Relaxed structures: AlIn3Si2S2

In AlIn3Si2S2, every Si atom was replaced by Ge or Sn. Each began in the structure of AlIn3Si2S2, and the atoms and the lattice relaxed within its symmetry.

AlIn3Si2S2 (C2), relaxed in HSE06:
{"group": "C2", "cell": {"a": 13.253, "b": 5.922, "c": 5.795, "beta": 115.29}, "sites": [["Al", "2b", 0, 0.1335, 0.5], ["In", "2a", 0, 0.6416, 0], ["In", "4c", 0.2493, 0.1168, 0.2311], ["S", "4c", 0.1168, 0.3591, 0.3797], ["Si", "4c", 0.1186, 0.8866, 0.8464]]}

AlIn3Ge2S2 (C2), relaxed in PBEsol:
{"group": "C2", "cell": {"a": 13.275, "b": 5.955, "c": 5.791, "beta": 115.09}, "sites": [["Al", "2b", 0, 0.1421, 0.5], ["Ge", "4c", 0.1178, 0.8867, 0.8409], ["In", "2a", 0, 0.6378, 0], ["In", "4c", 0.2487, 0.1133, 0.2353], ["S", "4c", 0.1167, 0.36, 0.3779]]}

AlIn3Ge2S2 (C2), relaxed in r2SCAN:
{"group": "C2", "cell": {"a": 13.336, "b": 5.972, "c": 5.816, "beta": 115.07}, "sites": [["Al", "2b", 0, 0.1389, 0.5], ["Ge", "4c", 0.1179, 0.8874, 0.8424], ["In", "2a", 0, 0.6389, 0], ["In", "4c", 0.2489, 0.115, 0.2335], ["S", "4c", 0.116, 0.3586, 0.3793]]}

AlIn3Sn2S2 (C2), relaxed in PBEsol:
{"group": "C2", "cell": {"a": 13.734, "b": 6.26, "c": 5.905, "beta": 114.28}, "sites": [["Al", "2b", 0, 0.1701, 0.5], ["In", "2a", 0, 0.6146, 0], ["In", "4c", 0.2481, 0.1084, 0.2589], ["S", "4c", 0.1145, 0.3622, 0.3739], ["Sn", "4c", 0.1171, 0.887, 0.8361]]}

AlIn3Sn2S2 (C2), relaxed in r2SCAN:
{"group": "C2", "cell": {"a": 13.843, "b": 6.282, "c": 5.934, "beta": 114.16}, "sites": [["Al", "2b", 0, 0.166, 0.5], ["In", "2a", 0, 0.6143, 0], ["In", "4c", 0.2487, 0.1112, 0.2575], ["S", "4c", 0.1133, 0.3609, 0.3755], ["Sn", "4c", 0.1174, 0.8877, 0.8398]]}

AlIn3Ge2S2 (C2), held on the lattice of AlIn3Si2S2, relaxed in HSE06:
{"group": "C2", "cell": {"a": 13.253, "b": 5.922, "c": 5.795, "beta": 115.3}, "sites": [["Al", "2b", 0, 0.14, 0.5], ["Ge", "4c", 0.118, 0.8872, 0.8429], ["In", "2a", 0, 0.6379, 0], ["In", "4c", 0.2491, 0.1146, 0.2358], ["S", "4c", 0.1166, 0.3592, 0.3788]]}

AlIn3Ge2S2 (C2), held on the lattice of AlIn3Si2S2, relaxed in PBEsol:
{"group": "C2", "cell": {"a": 13.189, "b": 5.902, "c": 5.76, "beta": 115.29}, "sites": [["Al", "2b", 0, 0.1434, 0.5], ["Ge", "4c", 0.1178, 0.8865, 0.8396], ["In", "2a", 0, 0.6391, 0], ["In", "4c", 0.2487, 0.1122, 0.2362], ["S", "4c", 0.117, 0.3601, 0.3768]]}

AlIn3Ge2S2 (C2), held on the lattice of AlIn3Si2S2, relaxed in r2SCAN:
{"group": "C2", "cell": {"a": 13.258, "b": 5.926, "c": 5.788, "beta": 115.27}, "sites": [["Al", "2b", 0, 0.1396, 0.5], ["Ge", "4c", 0.1179, 0.8873, 0.8422], ["In", "2a", 0, 0.6392, 0], ["In", "4c", 0.2491, 0.1146, 0.2346], ["S", "4c", 0.1163, 0.3587, 0.3787]]}
